Relaxed structures: TiV2NbO8

Biaxial strain was applied to TiV2NbO8 in the (010) plane. Positive strain is tensile. Indices refer to the conventional cell of the ordered crystal (C2/m). The atoms and the rest of the lattice relaxed, so that the only stress is the imposed one.

TiV2NbO8 (C2/m), +0.8% biaxial strain in the (010) plane, spin-polarized, relaxed in PBE (VASP):
{"group": "C2/m", "cell": {"a": 9.422, "b": 5.896, "c": 4.711, "beta": 90.34}, "sites": [["Nb", "2d", 0, 0.5, 0.5], ["O", "4i", 0.1519, 0.5, 0.8062], ["O", "4i", 0.1538, 0, 0.8051], ["O", "8j", 0.0983, 0.2481, 0.3034], ["Ti", "2c", 0, 0, 0.5], ["V", "4e", 0.25, 0.25, 0]]}

TiV2NbO8 (C2/m), +1.6% biaxial strain in the (010) plane, spin-polarized, relaxed in PBE (VASP):
{"group": "C2/m", "cell": {"a": 9.497, "b": 5.87, "c": 4.749, "beta": 90.34}, "sites": [["Nb", "2d", 0, 0.5, 0.5], ["O", "4i", 0.1517, 0.5, 0.8059], ["O", "4i", 0.1542, 0, 0.8058], ["O", "8j", 0.098, 0.248, 0.304], ["Ti", "2c", 0, 0, 0.5], ["V", "4e", 0.25, 0.25, 0]]}

TiV2NbO8 (C2/m), +2.4% biaxial strain in the (010) plane, spin-polarized, relaxed in PBE (VASP):
{"group": "C2/m", "cell": {"a": 9.572, "b": 5.846, "c": 4.786, "beta": 90.34}, "sites": [["Nb", "2d", 0, 0.5, 0.5], ["O", "4i", 0.1516, 0.5, 0.8057], ["O", "4i", 0.1547, 0, 0.8067], ["O", "8j", 0.0977, 0.2478, 0.3046], ["Ti", "2c", 0, 0, 0.5], ["V", "4e", 0.25, 0.25, 0]]}

TiV2NbO8 (C2/m), +2.4% biaxial strain in the (010) plane, other dimensions held, spin-polarized, relaxed in PBE (VASP):
{"group": "C2/m", "cell": {"a": 9.572, "b": 5.925, "c": 4.786, "beta": 90.34}, "sites": [["Nb", "2d", 0, 0.5, 0.5], ["O", "4i", 0.1519, 0.5, 0.8061], ["O", "4i", 0.1549, 0, 0.8075], ["O", "8j", 0.0971, 0.2482, 0.306], ["Ti", "2c", 0, 0, 0.5], ["V", "4e", 0.25, 0.25, 0]]}
